Crystal record: KCo2Ga9 (P6/mmm)

KCo2Ga9 was derived from KCo2In9 (P6/mmm) by replacing In by Ga.

Structure relaxed by PBEsol in the program GPAW. Relaxed separately: the machine-learned potential MACE-MPA-0 and optB88-vdW (VASP).

Computing times, on virtual CPUs of a shared Intel Xeon server
Method | k-points | One run
PBEsol (GPAW) | 5×5×9 | 2.6 min on 2 CPUs
optB88-vdW (VASP) | 5×5×9 | not given
LAK (VASP) | 5×5×9 | not given
MACE-MPA-0 | n/a | under 1 s on 1 CPU
One run is the wall time to compute the 12-atom cell from scratch, at fixed geometry with those k-points, plus any analysis of its bands, orbitals and charges, which differs between methods.

The properties listed below are for a state with no moment on Co. The density of states is a broadened average over interpolated bands, and can be 20% or more from the value at the Fermi level itself.

Method | Formation energy (eV/atom) | Volume per atom (Å³) | Bulk modulus (GPa) | Density of states within 0.4 eV of E_F (states/eV per atom)
PBEsol | −0.286 | 17.19 | n/a | 0.24
MACE-MPA-0 | −0.242 | 18.03 | 58 | n/a
optB88-vdW | −0.248 | 17.75 | n/a | 0.27

It has no band gap in PBEsol, and the states at the Fermi level are mainly Co d and Ga p.

At 0 K, MACE-MPA-0 finds no imaginary vibration in a supercell of 24 atoms.

The crystal is hexagonal (P6/mmm). Its primitive cell in extended XYZ format, in Å:
12
Lattice="0 3.9569 6.8535 0 -7.9137 0 3.803 0 0" pbc="T T T"
K 0 0 0
Co 0 0 4.569
Co 0 -3.957 2.284
Ga 1.901 -1.476 5.421
Ga 0 -1.978 3.427
Ga 0 1.978 3.427
Ga 1.901 0 2.865
Ga 1.901 -2.481 1.432
Ga 1.901 -5.433 1.432
Ga 1.901 -3.957 3.989
Ga 0 -3.957 0
Ga 1.901 1.476 5.421